Relaxed structures: TiNb4N5

Hydrostatic pressure was applied to TiNb4N5. The atoms and the lattice relaxed at each pressure.

TiNb4N5 (C2/m), unstable to distortion according to a learned potential, relaxed in PBEsol (VASP):
{"group": "C2/m", "cell": {"a": 10.229, "b": 3.056, "c": 7.541, "beta": 119.47}, "sites": [["N", "2c", 0, 0, 0.5], ["N", "4i", 0.0882, 0.5, 0.8945], ["N", "4i", 0.1945, 0, 0.2847], ["Nb", "4i", 0.1103, 0.5, 0.4073], ["Nb", "4i", 0.2029, 0, 0.8131], ["Ti", "2a", 0, 0, 0]]}

TiNb4N5 (C2/m), at 3 GPa, relaxed in r2SCAN (VASP):
{"group": "C2/m", "cell": {"a": 10.321, "b": 3.036, "c": 7.637, "beta": 119.36}, "sites": [["N", "2c", 0, 0, 0.5], ["N", "4i", 0.0824, 0.5, 0.8891], ["N", "4i", 0.1939, 0, 0.2782], ["Nb", "4i", 0.117, 0.5, 0.4125], ["Nb", "4i", 0.2049, 0, 0.8239], ["Ti", "2a", 0, 0, 0]]}

TiNb4N5 (C2/m), at 3 GPa, relaxed in PBEsol (VASP):
{"group": "C2/m", "cell": {"a": 10.201, "b": 3.047, "c": 7.517, "beta": 119.48}, "sites": [["N", "2c", 0, 0, 0.5], ["N", "4i", 0.0882, 0.5, 0.8947], ["N", "4i", 0.1944, 0, 0.2847], ["Nb", "4i", 0.1101, 0.5, 0.4073], ["Nb", "4i", 0.2028, 0, 0.8128], ["Ti", "2a", 0, 0, 0]]}

TiNb4N5 (C2/m), at 6 GPa, relaxed in r2SCAN (VASP):
{"group": "C2/m", "cell": {"a": 10.291, "b": 3.029, "c": 7.608, "beta": 119.4}, "sites": [["N", "2c", 0, 0, 0.5], ["N", "4i", 0.0827, 0.5, 0.8895], ["N", "4i", 0.1938, 0, 0.2784], ["Nb", "4i", 0.1165, 0.5, 0.4122], ["Nb", "4i", 0.2046, 0, 0.823], ["Ti", "2a", 0, 0, 0]]}

TiNb4N5 (C2/m), at 6 GPa, relaxed in PBEsol (VASP):
{"group": "C2/m", "cell": {"a": 10.171, "b": 3.038, "c": 7.496, "beta": 119.49}, "sites": [["N", "2c", 0, 0, 0.5], ["N", "4i", 0.0882, 0.5, 0.8949], ["N", "4i", 0.1943, 0, 0.2846], ["Nb", "4i", 0.1099, 0.5, 0.4073], ["Nb", "4i", 0.2026, 0, 0.8126], ["Ti", "2a", 0, 0, 0]]}

TiNb4N5 (C2/m), at 12 GPa, relaxed in r2SCAN (VASP):
{"group": "C2/m", "cell": {"a": 10.233, "b": 3.016, "c": 7.554, "beta": 119.44}, "sites": [["N", "2c", 0, 0, 0.5], ["N", "4i", 0.083, 0.5, 0.8901], ["N", "4i", 0.1937, 0, 0.2789], ["Nb", "4i", 0.1156, 0.5, 0.4117], ["Nb", "4i", 0.2042, 0, 0.8214], ["Ti", "2a", 0, 0, 0]]}

TiNb4N5 (C2/m), at 12 GPa, relaxed in PBEsol (VASP):
{"group": "C2/m", "cell": {"a": 10.114, "b": 3.022, "c": 7.454, "beta": 119.5}, "sites": [["N", "2c", 0, 0, 0.5], ["N", "4i", 0.0882, 0.5, 0.8952], ["N", "4i", 0.1942, 0, 0.2846], ["Nb", "4i", 0.1097, 0.5, 0.4072], ["Nb", "4i", 0.2024, 0, 0.8121], ["Ti", "2a", 0, 0, 0]]}
